Relaxed structures: SiC

The crystal structure of SiC was changed from P63mc to zinc blende, R3m or NiAs type. The composition was held, and the atoms and the lattice relaxed within each structure's symmetry.

SiC (P63/mmc), relaxed in PBEsol+D3(BJ) (GPAW):
{"group": "P6_3/mmc", "cell": {"a": 2.838, "c": 4.718}, "sites": [["C", "2c", "1/3", "2/3", 0.25], ["Si", "2a", 0, 0, 0]]}
